Crystal record: Sn5Si3C2 (R3m)

This crystal was built from Ge5Si3C2 (R3m; itself made from Ge by substitution) by replacing Ge by Sn.

Method
PBEsol: plane-wave DFT (our DFT code), gave the structure
HSE06: hybrid DFT (our DFT code), relaxed for itself

Computing times, on virtual CPUs of a shared AMD EPYC server
Method | k-points | One run
PBEsol (our DFT code) | 10×10×10 | 2.7 min on 1 CPU
r2SCAN (our DFT code) | 10×10×10 | 2.2 min on 1 CPU
HSE06 (our DFT code) | 10×10×10 | 2.1 min on 16 CPUs
HSE03 (our DFT code) | 10×10×10 | 1.9 min on 16 CPUs
One run is the wall time to compute the 10-atom cell from scratch, at fixed geometry with those k-points, plus any analysis of its bands, orbitals and charges, which differs between methods.

An atom moved by 1.0 Å as the cell relaxed, so its bonds may not be those that it was built with. The cell's proportions changed by 62% as it relaxed. A machine-learned potential finds that this structure, once disturbed, distorts and gains at least 116 meV per atom. The formation energy's elemental references include diamond-cubic C. HSE06 tends to make a metal's bands too wide and its moments too large, so a GGA is often nearer to measurement. The density of states is a broadened average over interpolated bands, and can be 20% or more from the value at the Fermi level itself.

Structure
{"space_group": "R3m (No. 160, hexagonal axes)", "abc_angstrom": [3.232, 3.232, 65.854], "angles": [90, 90, 120], "sites": [["C", "3a", 0, 0, 0.6524], ["C", "3a", 0, 0, 0.8537], ["Si", "3a", 0, 0, 0.9924], ["Si", "3a", 0, 0, 0.2423], ["Si", "3a", 0, 0, 0.0299], ["Sn", "3a", 0, 0, 0.6158], ["Sn", "3a", 0, 0, 0.2017], ["Sn", "3a", 0, 0, 0.8209], ["Sn", "3a", 0, 0, 0.444], ["Sn", "3a", 0, 0, 0.3969]]}

Properties
Property | PBEsol | HSE06
Formation energy (eV/atom) | 0.497 | 0.636
Volume per atom (Å³) | 19.85 | 20.19
Density of states at E_F (states/eV per atom) | 0.47 | 0.39
Highest phonon at Γ (cm⁻¹) | 734 | n/a

It has no band gap in PBEsol. It has none in HSE06 or HSE03 either. BEEF-vdW in the program VASP has no result, as its relaxation didn't settle in 14 steps.

Stability
At 0 K, PBEsol finds it unstable, with imaginary vibration at the zone centre (down to 25i cm⁻¹). In PBEsol it is unstable against its elements.